Relaxed structures: Ba3HfTi2O9

In Ba3HfTi2O9, one O atom in 18 (site 5 of 6) was replaced by N, F or Cl. All runs used one cell of 30 atoms, in which the atoms and the lattice relaxed.

Ba3HfTi2O9 (Pmm2), relaxed in r2SCAN (VASP):
{"group": "Pmm2", "cell": {"a": 4.061, "b": 12.073, "c": 4.131}, "sites": [["Ba", "1a", 0, 0, 0.0103], ["Ba", "2g", 0, 0.3264, 0.0034], ["Hf", "1d", 0.5, 0.5, 0.4969], ["O", "1b", 0, 0.5, 0.4954], ["O", "1c", 0.5, 0, 0.4836], ["O", "1d", 0.5, 0.5, 0.995], ["O", "2g", 0, 0.1637, 0.4905], ["O", "2h", 0.5, 0.1635, 0.9709], ["O", "2h", 0.5, 0.3255, 0.4878], ["Ti", "2h", 0.5, 0.1634, 0.5266]]}

Cl substituting for O (site 5 of 6) in Ba3HfTi2O9 (Pmm2), 1 in 18, relaxed in r2SCAN (VASP):
{"group": "Fmm2", "cell": {"a": 8.061, "b": 24.135, "c": 8.851}, "sites": [["Ba", "8b", 0.25, 0.25, 0.3159], ["Ba", "16e", 0.2468, 0.0943, 0.8251], ["Cl", "4a", 0, 0, 0.3416], ["Hf", "4a", 0, 0, 0.0605], ["Hf", "4a", 0, 0, 0.6185], ["O", "4a", 0, 0, 0.8401], ["O", "8c", 0, 0.086, 0.0833], ["O", "8c", 0, 0.0864, 0.6059], ["O", "8c", 0, 0.1681, 0.3574], ["O", "8c", 0, 0.1708, 0.8552], ["O", "8c", 0, 0.2498, 0.5949], ["O", "8d", 0.2494, 0, 0.0956], ["O", "16e", 0.2496, 0.1677, 0.0871], ["Ti", "8c", 0, 0.1696, 0.5647], ["Ti", "8c", 0, 0.17, 0.0622]]}

Cl substituting for O (site 5 of 6) in Ba3HfTi2O9 (Pmm2), 1 in 18, relaxed in PBE (Quantum ESPRESSO):
{"group": "Fmm2", "cell": {"a": 8.109, "b": 24.281, "c": 9.076}, "sites": [["Ba", "8b", 0.25, 0.25, 0.3081], ["Ba", "16e", 0.2476, 0.0946, 0.8177], ["Cl", "4a", 0, 0, 0.346], ["Hf", "4a", 0, 0, 0.0615], ["Hf", "4a", 0, 0, 0.622], ["O", "4a", 0, 0, 0.8429], ["O", "8c", 0, 0.0864, 0.0848], ["O", "8c", 0, 0.0867, 0.6093], ["O", "8c", 0, 0.1683, 0.3615], ["O", "8c", 0, 0.1712, 0.8581], ["O", "8c", 0, 0.2498, 0.5959], ["O", "8d", 0.2481, 0, 0.1055], ["O", "16e", 0.2492, 0.1679, 0.0882], ["Ti", "8c", 0, 0.1699, 0.5613], ["Ti", "8c", 0, 0.1701, 0.0576]]}
